Tetragonal BaRhB from first principles

The starting structure is a calculated one from the Alexandria database (agm001024553).

How was it computed?
r2SCAN: meta-GGA DFT (our DFT code), gave the structure
HSE06: hybrid DFT (our DFT code), at the r2SCAN geometry
PBEsol: plane-wave DFT (our DFT code), relaxed for itself
PET-OMat-S: machine-learned potential, relaxed for itself

Computing times, on virtual CPUs of a shared AMD EPYC server
Method | k-points | One run
r2SCAN (our DFT code) | 11×11×4 | 52 s on 1 CPU
r2SCAN (VASP) | 11×11×4 | not given
PBEsol (our DFT code) | 11×11×4 | 37 s on 1 CPU
r2SCAN+SOC (our DFT code) | 11×11×4 | 1.7 min on 2 CPUs
OFR2 (VASP) | 11×11×4 | not given
r2SCAN-L (VASP) | 11×11×4 | not given
HSE06 (our DFT code) | 10×10×4 | 2.3 min on 6 CPUs
PET-OMat-S | n/a | under 1 s on 1 CPU
One run is the wall time to compute the 6-atom cell from scratch, at fixed geometry with those k-points, plus any analysis of its bands, orbitals and charges, which differs between methods.

HSE06 tends to make a metal's bands too wide and its moments too large, so a GGA is often nearer to measurement. The density of states is a broadened average over interpolated bands, and can be 20% or more from the value at the Fermi level itself.

Where are the atoms?
The crystal is tetragonal (P4/nmm). Its primitive cell in POSCAR format:
BaRhB
1.0
3.9157 0 0
0 3.9157 0
0 0 9.8157
B Rh Ba
2 2 2
Direct
0.5 0 0.9168
0 0.5 0.0832
0 0 0
0.5 0.5 0
0.5 0 0.2796
0 0.5 0.7204

What does the calculation predict?
Formation energy (eV/atom): r2SCAN gives −0.474, PBEsol gives −0.410, PET-OMat-S gives −0.371
Volume per atom (Å³): r2SCAN gives 25.08, PBEsol gives 24.04, PET-OMat-S gives 25.32
Bulk modulus (GPa): PBEsol gives 39
Density of states at E_F (states/eV per atom): r2SCAN gives 0.52, HSE06 gives 0.29, PBEsol gives 0.64
Shear modulus (GPa): PBEsol gives 20
Highest phonon at Γ (cm⁻¹): PBEsol gives 527, PET-OMat-S gives 497

It has no band gap in r2SCAN. It has none in HSE06 either.

What is known of its stability?
At 0 K, PBEsol finds no imaginary vibration at the zone centre, though PET-OMat-S finds almost no stiffness against one strain.